Relaxed structures: RbBeCl3

One point defect at a time was put into RbBeCl3: Be vacancy; H interstitial; F interstitial. The perfect cell has 30 atoms. Its lattice was held, and the atoms relaxed.

RbBeCl3 (Cmc21), relaxed in r2SCAN (VASP):
{"group": "Cmc2_1", "cell": {"a": 6.918, "b": 13.508, "c": 5.761}, "sites": [["Be", "4a", 0, 0.4258, 0.9134], ["Cl", "4a", 0, 0.4318, 0.5442], ["Cl", "8b", 0.2436, 0.358, 0.0003], ["Rb", "4a", 0, 0.1418, 0.004]]}

RbBeCl3 (Cmc21), relaxed in PBEsol (GPAW):
{"group": "Cmc2_1", "cell": {"a": 6.867, "b": 13.701, "c": 5.69}, "sites": [["Be", "4a", 0, 0.4262, 0.9129], ["Cl", "4a", 0, 0.4334, 0.5429], ["Cl", "8b", 0.2444, 0.3578, 0.0007], ["Rb", "4a", 0, 0.1481, 0.0051]]}

A neutral Be vacancy in RbBeCl3 (Cmc21), 30-atom cell, relaxed in r2SCAN (VASP):
29
Lattice="-6.918 0 5.7607 3.459 -6.7538 5.7607 3.459 6.7538 5.7607" pbc="T T T"
Cl 1.663 -1.538 2.889
Rb 0.209 2.074 2.9
Be -3.353 0.843 5.126
Rb -0.211 -2.042 5.648
Cl -1.719 1.87 5.625
Cl 1.774 -4.969 5.908
Cl 1.223 0.802 5.943
Cl -3.403 -0.998 6.013
Cl 3.464 0.524 6.087
Be 0.049 5.436 8.096
Be -3.515 -0.631 8.182
Be 3.422 -0.625 8.195
Cl 1.805 -1.703 8.323
Cl 1.637 4.299 8.401
Cl -3.523 1.296 8.569
Rb -3.631 -4.424 8.727
Cl -1.679 4.667 8.666
Cl 0.34 -6.18 8.831
Cl -1.876 -1.598 8.827
Rb -0.251 1.587 8.792
Cl 3.319 1.15 9.165
Cl -1.646 -5.001 11.203
Be 3.461 0.968 11.255
Rb 0.113 -2.156 11.512
Rb -3.438 5.34 11.454
Cl 3.43 -1.04 11.722
Cl -1.15 0.761 11.834
Cl 1.857 1.896 11.924
Cl -1.829 -1.609 14.213

A neutral Be vacancy in RbBeCl3 (Cmc21), 30-atom cell, relaxed in PBEsol (GPAW):
29
Lattice="-6.8672 0 5.69 3.4336 -6.8507 5.69 3.4336 6.8507 5.69" pbc="T T T"
Cl 1.648 -1.588 2.838
Rb 0.239 2.2 2.887
Be -3.314 0.869 5.061
Rb -0.207 -2.12 5.592
Cl -1.685 1.914 5.561
Cl 1.763 -5.064 5.84
Cl -3.363 -0.977 5.933
Cl 1.192 0.726 5.877
Cl 3.445 0.452 6.024
Be 3.401 -0.617 8.027
Be 0.048 5.522 7.997
Be -3.484 -0.662 8.068
Cl 1.803 -1.746 8.211
Cl 1.636 4.368 8.277
Cl -3.503 1.267 8.49
Rb -3.628 -4.431 8.612
Cl -1.668 4.728 8.589
Cl 0.355 -6.283 8.715
Cl -1.849 -1.637 8.716
Rb -0.266 1.662 8.685
Cl 3.265 1.151 9.046
Cl -1.632 -5.06 11.06
Be 3.415 0.973 11.115
Rb -3.42 5.567 11.32
Rb 0.11 -2.216 11.376
Cl 3.374 -1.033 11.578
Cl -1.125 0.708 11.705
Cl 1.814 1.927 11.786
Cl -1.798 -1.61 14.054

A neutral H interstitial in RbBeCl3 (Cmc21), 30-atom cell, spin-polarized, relaxed in r2SCAN (VASP):
31
Lattice="-6.918 0 5.7607 3.459 -6.7538 5.7607 3.459 6.7538 5.7607" pbc="T T T"
Rb 0.034 1.891 2.998
Be -3.449 1.025 5.289
Cl 1.7 -5.015 5.822
Rb -0.046 -2.239 5.835
Cl -1.834 2.059 5.779
Cl 1.903 2.168 5.79
Cl 3.393 -0.832 6.036
H 0.484 0.44 6.043
Cl -3.368 -0.888 6.076
Be 3.445 -1.014 8.147
Be -3.433 -0.975 8.199
Be 0.019 5.684 8.2
Cl 1.786 -1.974 8.649
Cl 5.148 -1.909 8.623
Cl -5.134 -1.874 8.679
Cl -1.772 -1.921 8.722
Rb -0.003 1.866 8.657
Cl -1.676 4.799 8.705
Cl 1.7 4.769 8.707
Cl 0.033 -5.882 8.925
Cl -3.434 0.96 8.936
Cl 3.435 0.887 8.95
Be 3.458 0.839 11.071
Be -3.41 1.09 11.056
Cl -1.717 -4.886 11.541
Rb -0.006 -1.837 11.577
Cl 1.746 1.7 11.597
Cl -1.706 1.946 11.558
Rb -3.384 5.028 11.578
Cl 3.487 -1.072 11.815
Rb -0.022 1.929 14.47

A neutral H interstitial in RbBeCl3 (Cmc21), 30-atom cell, spin-polarized, relaxed in PBEsol (GPAW):
31
Lattice="-6.8672 0 5.69 3.4336 -6.8507 5.69 3.4336 6.8507 5.69" pbc="T T T"
Rb 0.029 2.001 2.944
Be -3.415 1.014 5.219
Cl -1.792 2.049 5.712
Cl 1.858 2.15 5.72
Cl 1.69 -5.037 5.75
Rb -0.037 -2.257 5.77
H 0.439 0.466 5.936
Cl -3.352 -0.896 5.994
Cl 3.379 -0.838 5.96
Be -3.408 -0.989 8.097
Be 3.421 -1.022 8.055
Be 0.023 5.764 8.09
Cl 5.115 -1.944 8.531
Cl -1.752 -1.952 8.62
Cl 1.766 -1.998 8.554
Cl -5.104 -1.902 8.58
Rb 0 1.952 8.57
Cl 1.692 4.815 8.588
Cl -1.665 4.853 8.594
Cl 0.045 -6.001 8.81
Cl -3.405 0.946 8.819
Cl 3.411 0.883 8.834
Be 3.433 0.89 10.938
Be -3.391 1.08 10.919
Cl -1.693 -4.955 11.398
Rb 0.001 -1.981 11.448
Cl -1.705 1.982 11.426
Rb -3.363 4.985 11.441
Cl 1.734 1.781 11.461
Cl 3.461 -1.03 11.663
Rb -0.023 2.05 14.3

A neutral F interstitial in RbBeCl3 (Cmc21), 30-atom cell, spin-polarized, relaxed in r2SCAN (VASP):
31
Lattice="-6.918 0 5.7607 3.459 -6.7538 5.7607 3.459 6.7538 5.7607" pbc="T T T"
F 0.655 -3.634 5.163
Be -3.551 1.085 5.221
Cl 1.726 1.925 5.683
Cl -1.842 2.009 5.664
Rb -0.015 -1.177 5.814
Rb 3.493 4.7 5.94
Cl -3.558 -0.801 6.042
Cl 3.475 -0.836 6.014
Be -3.481 -0.855 8.147
Be 3.476 -0.704 8.16
Be -0.011 5.54 8.363
Rb 3.381 -4.524 8.574
Cl -1.777 -1.768 8.621
Cl -5.147 -1.735 8.706
Cl 5.122 -1.657 8.711
Cl 1.755 -1.539 8.703
Cl 3.521 1.281 8.716
Rb 0.04 1.812 8.68
Cl -1.719 4.62 8.772
Cl -0.13 -5.958 8.9
Cl -3.439 1.075 8.854
Cl 1.676 4.723 8.962
Be 3.506 1.811 10.798
Be -3.455 1.058 10.964
Cl -1.745 -4.664 11.479
Cl 1.699 1.495 11.522
Cl -1.755 1.94 11.487
Rb -0.014 -1.717 11.601
Cl 5.069 0.597 11.639
Cl 3.478 -1.411 12.039
Rb -0.055 2.098 14.423

A neutral F interstitial in RbBeCl3 (Cmc21), 30-atom cell, spin-polarized, relaxed in PBEsol (GPAW):
31
Lattice="-6.8672 0 5.69 3.4336 -6.8507 5.69 3.4336 6.8507 5.69" pbc="T T T"
Be -3.548 1.071 5.146
F 0.561 -3.718 5.233
Cl -1.825 1.983 5.571
Cl 1.684 1.968 5.61
Rb 0.031 -1.198 5.724
Cl 3.5 -0.767 5.935
Rb 3.425 4.755 5.916
Cl -3.595 -0.809 5.966
Be -3.458 -0.876 8.053
Be 3.488 -0.644 8.056
Be -0.009 5.591 8.271
Rb 3.35 -4.428 8.461
Cl -1.725 -1.754 8.495
Cl -5.075 -1.837 8.643
Cl 5.119 -1.637 8.605
Cl 1.762 -1.485 8.592
Cl 3.548 1.335 8.614
Rb 0.047 1.874 8.574
Cl -1.712 4.632 8.641
Cl -3.452 1.064 8.724
Cl -0.166 -6.104 8.776
Cl 1.663 4.759 8.903
Be 3.464 1.773 10.704
Be -3.437 1.119 10.815
Cl -1.743 -4.719 11.316
Cl -1.766 2.067 11.312
Rb 0.016 -1.824 11.443
Cl 1.634 1.351 11.354
Cl 5.033 0.586 11.507
Cl 3.467 -1.448 11.903
Rb 0.019 2.18 14.16
